Relaxed structures: InGa3Se4

In InGa3Se4, one Se atom in 16 (site 3 of 4) was replaced by Sb or Te. All runs used one cell of 32 atoms, in which the atoms and the lattice relaxed.

Sb substituting for Se (site 3 of 4) in InGa3Se4 (P3m1), 1 in 16, relaxed in PBE+D3(BJ):
{"group": "P3m1", "cell": {"a": 7.637, "c": 16.32}, "sites": [["Ga", "1b", "1/3", "2/3", 0.0694], ["Ga", "1b", "1/3", "2/3", 0.92], ["Ga", "1c", "2/3", "1/3", 0.588], ["Ga", "3d", 0.167, 0.334, 0.5897], ["Ga", "3d", 0.3336, 0.1668, 0.922], ["Ga", "3d", 0.3344, 0.1672, 0.0721], ["In", "1c", "2/3", "1/3", 0.4268], ["In", "3d", 0.1603, 0.3206, 0.4294], ["Sb", "1a", 0, 0, 0.314], ["Se", "1a", 0, 0, 0.6608], ["Se", "1c", "2/3", "1/3", 0.1438], ["Se", "1c", "2/3", "1/3", 0.8512], ["Se", "3d", 0.0033, 0.5017, 0.3423], ["Se", "3d", 0.166, 0.332, 0.8508], ["Se", "3d", 0.1679, 0.3358, 0.1419], ["Se", "3d", 0.5008, 0.0016, 0.6605]]}

Te substituting for Se (site 3 of 4) in InGa3Se4 (P3m1), 1 in 16, relaxed in PBE+D3(BJ):
{"group": "P3m1", "cell": {"a": 7.696, "c": 16.17}, "sites": [["Ga", "1b", "1/3", "2/3", 0.0714], ["Ga", "1b", "1/3", "2/3", 0.9204], ["Ga", "1c", "2/3", "1/3", 0.5876], ["Ga", "3d", 0.1668, 0.3336, 0.5889], ["Ga", "3d", 0.3337, 0.1668, 0.9218], ["Ga", "3d", 0.3341, 0.1671, 0.0733], ["In", "1c", "2/3", "1/3", 0.4255], ["In", "3d", 0.1674, 0.3348, 0.4271], ["Se", "1a", 0, 0, 0.6596], ["Se", "1c", "2/3", "1/3", 0.1446], ["Se", "1c", "2/3", "1/3", 0.851], ["Se", "3d", 0.0012, 0.5006, 0.3408], ["Se", "3d", 0.1662, 0.3324, 0.8509], ["Se", "3d", 0.1676, 0.3352, 0.1429], ["Se", "3d", 0.5003, 0.0007, 0.6596], ["Te", "1a", 0, 0, 0.3245]]}
